Relaxed structures: Rb2KNb3O9

In Rb2KNb3O9, a fraction x of the Nb atoms was replaced by Ta. Every composition used one cell of 15 atoms with 3 of these sites, and the atoms and the lattice relaxed.

Rb2KNb3O9 (P3m1), relaxed in PBEsol (our DFT code):
{"group": "P3m1", "cell": {"a": 5.712, "c": 7.018}, "sites": [["K", "1a", 0, 0, 0.3327], ["Nb", "1a", 0, 0, 0.8203], ["Nb", "1b", "1/3", "2/3", 0.1551], ["Nb", "1c", "2/3", "1/3", 0.4867], ["O", "3d", 0.1679, 0.3358, 0.019], ["O", "3d", 0.3283, 0.1642, 0.6821], ["O", "3d", 0.5019, 0.0038, 0.3501], ["Rb", "1b", "1/3", "2/3", 0.6696], ["Rb", "1c", "2/3", "1/3", 0.0022]]}

Rb2KNb3O9 (P3m1), relaxed in N12 (VASP):
{"group": "P3m1", "cell": {"a": 5.711, "c": 7.029}, "sites": [["K", "1a", 0, 0, 0.3306], ["Nb", "1a", 0, 0, 0.8168], ["Nb", "1b", "1/3", "2/3", 0.1519], ["Nb", "1c", "2/3", "1/3", 0.4833], ["O", "3d", 0.1693, 0.3386, 0.0207], ["O", "3d", 0.3257, 0.1629, 0.6838], ["O", "3d", 0.5032, 0.0064, 0.3517], ["Rb", "1b", "1/3", "2/3", 0.6682], ["Rb", "1c", "2/3", "1/3", 0.001]]}

Rb2KNb3O9 (P3m1), relaxed in AM05 (SIESTA):
{"group": "P3m1", "cell": {"a": 5.728, "c": 7.039}, "sites": [["K", "1b", "1/3", "2/3", 0.6665], ["Nb", "1a", 0, 0, 0.5133], ["Nb", "1b", "1/3", "2/3", 0.1797], ["Nb", "1c", "2/3", "1/3", 0.8449], ["O", "3d", 0.1692, 0.3384, 0.3181], ["O", "3d", 0.3295, 0.1648, 0.6501], ["O", "3d", 0.5013, 0.0025, 0.9812], ["Rb", "1a", 0, 0, 0.9974], ["Rb", "1c", "2/3", "1/3", 0.3299]]}

Rb2KTaNb2O9 (P3m1), relaxed in LDA (VASP):
{"group": "P3m1", "cell": {"a": 5.644, "c": 6.917}, "sites": [["K", "1a", 0, 0, 0.3352], ["Nb", "1a", 0, 0, 0.8293], ["Nb", "1b", "1/3", "2/3", 0.1638], ["O", "3d", 0.1664, 0.3329, 0.0148], ["O", "3d", 0.3312, 0.1656, 0.6783], ["O", "3d", 0.5002, 0.0003, 0.3462], ["Rb", "1b", "1/3", "2/3", 0.6724], ["Rb", "1c", "2/3", "1/3", 0.0053], ["Ta", "1c", "2/3", "1/3", 0.4963]]}

Rb2KTaNb2O9 (P3m1), relaxed in N12 (VASP):
{"group": "P3m1", "cell": {"a": 5.695, "c": 7.003}, "sites": [["K", "1a", 0, 0, 0.3305], ["Nb", "1a", 0, 0, 0.8193], ["Nb", "1b", "1/3", "2/3", 0.1547], ["O", "3d", 0.1689, 0.3378, 0.0189], ["O", "3d", 0.3274, 0.1637, 0.6825], ["O", "3d", 0.5026, 0.0052, 0.3506], ["Rb", "1b", "1/3", "2/3", 0.6692], ["Rb", "1c", "2/3", "1/3", 0.0033], ["Ta", "1c", "2/3", "1/3", 0.4874]]}

Rb2KTaNb2O9 (P3m1), relaxed in r2SCAN (our DFT code):
{"group": "P3m1", "cell": {"a": 5.726, "c": 7.039}, "sites": [["K", "1a", 0, 0, 0.332], ["Nb", "1a", 0, 0, 0.8202], ["Nb", "1b", "1/3", "2/3", 0.1559], ["O", "3d", 0.1684, 0.3368, 0.0184], ["O", "3d", 0.3282, 0.1641, 0.6815], ["O", "3d", 0.5023, 0.0047, 0.3502], ["Rb", "1b", "1/3", "2/3", 0.6701], ["Rb", "1c", "2/3", "1/3", 0.0038], ["Ta", "1c", "2/3", "1/3", 0.4882]]}

Rb2KTaNb2O9 (P3m1), relaxed in HSE06 (our DFT code):
{"group": "P3m1", "cell": {"a": 5.72, "c": 7.041}, "sites": [["K", "1a", 0, 0, 0.3306], ["Nb", "1a", 0, 0, 0.8181], ["Nb", "1b", "1/3", "2/3", 0.1533], ["O", "3d", 0.1693, 0.3386, 0.0192], ["O", "3d", 0.3264, 0.1632, 0.683], ["O", "3d", 0.5027, 0.0054, 0.3509], ["Rb", "1b", "1/3", "2/3", 0.6691], ["Rb", "1c", "2/3", "1/3", 0.0035], ["Ta", "1c", "2/3", "1/3", 0.4863]]}

Rb2KTaNb2O9 (P3m1), relaxed in AM05 (SIESTA):
{"group": "P3m1", "cell": {"a": 5.709, "c": 7.009}, "sites": [["K", "1a", 0, 0, 0.3337], ["Nb", "1a", 0, 0, 0.8233], ["Nb", "1b", "1/3", "2/3", 0.1589], ["O", "3d", 0.1675, 0.3351, 0.0169], ["O", "3d", 0.3301, 0.165, 0.6801], ["O", "3d", 0.5016, 0.0032, 0.349], ["Rb", "1b", "1/3", "2/3", 0.6713], ["Rb", "1c", "2/3", "1/3", 0.0044], ["Ta", "1c", "2/3", "1/3", 0.4907]]}

Rb2KTa2NbO9 (P3m1), relaxed in r2SCAN (our DFT code):
{"group": "P3m1", "cell": {"a": 5.71, "c": 7.006}, "sites": [["K", "1a", 0, 0, 0.3365], ["Nb", "1c", "2/3", "1/3", 0.4905], ["O", "3d", 0.1674, 0.3348, 0.0172], ["O", "3d", 0.3281, 0.164, 0.68], ["O", "3d", 0.5015, 0.0029, 0.3476], ["Rb", "1b", "1/3", "2/3", 0.671], ["Rb", "1c", "2/3", "1/3", 0.0025], ["Ta", "1a", 0, 0, 0.8257], ["Ta", "1b", "1/3", "2/3", 0.1595]]}

Rb2KTa2NbO9 (P3m1), relaxed in HSE06 (our DFT code):
{"group": "P3m1", "cell": {"a": 5.705, "c": 7.008}, "sites": [["K", "1b", "1/3", "2/3", 0.6642], ["Nb", "1a", 0, 0, 0.5119], ["O", "3d", 0.1696, 0.3391, 0.3193], ["O", "3d", 0.3286, 0.1643, 0.6511], ["O", "3d", 0.5012, 0.0025, 0.9818], ["Rb", "1a", 0, 0, 0.9985], ["Rb", "1c", "2/3", "1/3", 0.3296], ["Ta", "1b", "1/3", "2/3", 0.1767], ["Ta", "1c", "2/3", "1/3", 0.8422]]}

Rb2KTa3O9 (P3m1), relaxed in LDA (VASP):
{"group": "P3m1", "cell": {"a": 5.64, "c": 6.904}, "sites": [["K", "1b", "1/3", "2/3", 0.6587], ["O", "3d", 0.0015, 0.5007, 0.9901], ["O", "3d", 0.1674, 0.3348, 0.3269], ["O", "3d", 0.3333, 0.1667, 0.6585], ["Rb", "1a", 0, 0, 0.9925], ["Rb", "1c", "2/3", "1/3", 0.3249], ["Ta", "1a", 0, 0, 0.493], ["Ta", "1b", "1/3", "2/3", 0.1589], ["Ta", "1c", "2/3", "1/3", 0.8248]]}

Rb2KTa3O9 (P3m1), relaxed in r2SCAN (our DFT code):
{"group": "P3m1", "cell": {"a": 5.694, "c": 6.98}, "sites": [["K", "1b", "1/3", "2/3", 0.6631], ["O", "3d", 0.1684, 0.3368, 0.3222], ["O", "3d", 0.3314, 0.1657, 0.6539], ["O", "3d", 0.5003, 0.0005, 0.9851], ["Rb", "1a", 0, 0, 0.9953], ["Rb", "1c", "2/3", "1/3", 0.3276], ["Ta", "1a", 0, 0, 0.5042], ["Ta", "1b", "1/3", "2/3", 0.1703], ["Ta", "1c", "2/3", "1/3", 0.8357]]}

Rb2KTa3O9 (P3m1), relaxed in HSE06 (our DFT code):
{"group": "P3m1", "cell": {"a": 5.689, "c": 6.977}, "sites": [["K", "1a", 0, 0, 0.3365], ["O", "3d", 0.1672, 0.3345, 0.0152], ["O", "3d", 0.3294, 0.1647, 0.6784], ["O", "3d", 0.5013, 0.0025, 0.3465], ["Rb", "1b", "1/3", "2/3", 0.672], ["Rb", "1c", "2/3", "1/3", 0.0045], ["Ta", "1a", 0, 0, 0.8288], ["Ta", "1b", "1/3", "2/3", 0.1633], ["Ta", "1c", "2/3", "1/3", 0.495]]}

Rb2KTa3O9 (P3m1), relaxed in AM05 (SIESTA):
{"group": "P3m1", "cell": {"a": 5.681, "c": 6.958}, "sites": [["K", "1a", 0, 0, 0.3386], ["O", "3d", 0.1664, 0.3328, 0.0131], ["O", "3d", 0.331, 0.1655, 0.6763], ["O", "3d", 0.5005, 0.0009, 0.3445], ["Rb", "1b", "1/3", "2/3", 0.6736], ["Rb", "1c", "2/3", "1/3", 0.0058], ["Ta", "1a", 0, 0, 0.8334], ["Ta", "1b", "1/3", "2/3", 0.1678], ["Ta", "1c", "2/3", "1/3", 0.4995]]}
